Relaxed structures: MgZnSi2O6

One point defect at a time was put into MgZnSi2O6: O vacancy (next to 2 Si and 1 Zn); Mg vacancy; Zn-on-Mg antisite. The perfect cell has 40 atoms. Its lattice was held, and the atoms relaxed.

A neutral O vacancy (next to 2 Si and 1 Zn) in MgZnSi2O6 (R3), 40-atom cell, relaxed in PBEsol (VASP):
39
Lattice="4.7545 -2.745 4.5652 0 5.49 4.5652 -4.7545 -2.745 4.5652" pbc="T T T"
Si -0.007 -0.004 2.167
O -0.567 -1.366 3.331
O 1.439 0.145 3.305
O -0.867 1.143 3.324
Zn -2.392 -1.383 4.079
Zn 2.415 -1.387 4.118
Zn 0.01 2.737 4.06
Mg 0.009 -0.018 4.914
O -1.524 -2.591 5.876
O 3.212 -2.592 5.893
O -3.838 -1.506 5.881
O 0.926 -1.51 5.881
O -1.765 -0.056 5.876
O 3.005 -0.058 5.887
O 0.868 1.546 5.864
O 0.589 4.06 5.877
O -1.444 2.553 5.959
Si -2.423 1.333 6.735
Si 0.011 -2.747 6.752
Si 2.408 1.363 6.751
Si -2.37 -1.409 6.942
Si 0.032 2.734 6.948
Si 2.368 -1.374 6.959
O -0.547 -4.075 7.893
O 1.443 -2.566 7.892
O -0.85 -1.548 7.856
O -2.929 0.019 7.887
O 1.783 0.054 7.872
O 3.828 1.534 7.895
O -3.187 2.483 7.915
O 1.536 2.538 7.877
Zn -0.221 0.427 8.13
Mg 0.005 -2.653 9.475
Mg -2.392 1.331 9.549
Mg 2.347 1.313 9.511
O 0.857 -1.201 10.48
O -1.457 -0.149 10.473
O 0.626 1.337 10.475
Si 0.006 -0.001 11.479
